Crystal record: TbMn4Co3O12 (Im-3)

The starting structure is that of CeFe4Cu3O12 (Im-3), with Ce replaced by Tb, Fe replaced by Mn, and Cu replaced by Co.

Method
VASP relaxed the atoms and the lattice in PBE+U, with PBE PAW potentials (O, Mn_pv, Co, Tb_3), a 520 eV cutoff, Gaussian smearing of 0.05 eV, U = 3.9 eV on Mn d, U = 3.32 eV on Co d and 4×4×4 k-points along the computed cell's own vectors. r2SCAN was run once at that geometry, with no U, from the same starting spins. The spins are collinear and spin–orbit coupling is left out, so no moment has an orbital part. An atom's moment is the part within a sphere round it, so the atoms' moments needn't add up to the cell's. In a test, such moments on V to Ni lay typically 0.2 to 0.4 μB from measured ordered moments. In a test, a search of spin orders like the one below ended with antiparallel spins for three in four known antiferromagnets, and with parallel ones for seven in eight ferromagnets.

Computing times, on virtual CPUs of a shared Intel Xeon server
Method | k-points | Work | Runs | Total CPU time
PBE+U (VASP) | 4×4×4 | 1 cell of 20 atoms, relaxed | 15 | 6.2 h
r2SCAN (VASP) | 4×4×4 | 1 cell of 20 atoms, fixed geometry | 1 | 20 min
A total includes any relaxation, mostly from another method's geometry, and further runs for band edges, spin states, other properties or references, whose cells and meshes can differ.

The 4f electrons of Tb are frozen in the core, as in Tb³⁺, so no computed moment includes theirs. By Hund's rules the free ion has 9 μB, from spin and orbit together, and a crystal's field can lower that. In a metal, r2SCAN tends to overstate moments. The PBE+U formation energy is against the pure elements, each relaxed by the same method but with no U on Mn or Co. It includes the fitted corrections of Wang et al. (2021) that the Materials Project uses: −0.687 eV for each O, −1.668 eV for each Mn and −1.638 eV for each Co. In a test on known compounds, such values lay typically 0.05 eV per atom from measured enthalpies, and over 0.18 in one case of ten. It doesn't show whether the crystal is stable against other compounds.

Structure
The crystal is cubic (Im-3). Its 20-atom cell in JSON:
{"lattice_angstrom": [[-3.7163, 3.7163, 3.7163], [3.7163, -3.7163, 3.7163], [3.7163, 3.7163, -3.7163]], "species": ["O", "O", "O", "O", "O", "O", "O", "O", "O", "O", "O", "O", "Mn", "Mn", "Mn", "Mn", "Co", "Co", "Co", "Tb"], "fractional": [[0.7011, 0.8236, 0.5248], [0.7011, 0.1764, 0.8775], [0.2989, 0.8236, 0.1225], [0.2989, 0.1764, 0.4752], [0.8236, 0.5248, 0.7011], [0.1764, 0.8775, 0.7011], [0.8236, 0.1225, 0.2989], [0.1764, 0.4752, 0.2989], [0.5248, 0.7011, 0.8236], [0.8775, 0.7011, 0.1764], [0.1225, 0.2989, 0.8236], [0.4752, 0.2989, 0.1764], [0.0, 0.0, 0.5], [0.5, 0.0, 0.0], [0.0, 0.5, 0.0], [0.5, 0.5, 0.5], [0.5, 0.0, 0.5], [0.0, 0.5, 0.5], [0.5, 0.5, 0.0], [0.0, 0.0, 0.0]]}

Spin moments in μB, without the 4f electrons of Tb, in the same order of atoms:
PBE+U: −0.06 −0.06 −0.06 −0.06 −0.06 −0.06 −0.06 −0.06 −0.06 −0.06 −0.06 −0.06 3.63 3.63 3.63 3.63 2.58 2.58 2.58 0.04
r2SCAN: 0.03 0.03 0.03 0.03 0.03 0.03 0.03 0.03 0.03 0.03 0.03 0.03 3.36 3.36 3.36 3.36 2.55 2.55 2.55 0.03

Results
Property | Method and value
Net spin moment of the 20-atom cell, without the 4f electrons of Tb | PBE+U gives 22.00 μB, r2SCAN gives 22.00 μB
Formation energy | PBE+U gives −1.951 eV/atom
Volume | PBE+U gives 10.27 Å³ per atom

In PBE+U the state given has parallel spins, and no gap or one of under 0.1 eV. Its spins started with sizes of 5 μB on Mn and 0.6 μB on Co. The crystal was first relaxed from a start with parallel spins, and two other patterns of signs were then tried at that geometry. The first state is the one given. The nearest other had antiparallel spins that don't cancel, with a net moment of 2.56 μB for this cell, and lay 195 meV per atom of Co or Mn above it. An order that wasn't tried may lie lower. The relaxation kept the symmetry of the atoms and their starting spins. Any distortions of under 0.02 Å were then averaged out.